Relaxed structures: NiFe

Hydrostatic pressure was applied to NiFe. The atoms and the lattice relaxed at each pressure.

NiFe (P4/mmm), at 5 GPa, spin-polarized, relaxed in PBEsol:
{"group": "P4/mmm", "cell": {"a": 2.447, "c": 3.513}, "sites": [["Fe", "1a", 0, 0, 0], ["Ni", "1d", 0.5, 0.5, 0.5]]}

NiFe (P4/mmm), at 15 GPa, spin-polarized, relaxed in PBEsol:
{"group": "P4/mmm", "cell": {"a": 2.411, "c": 3.479}, "sites": [["Fe", "1a", 0, 0, 0], ["Ni", "1d", 0.5, 0.5, 0.5]]}
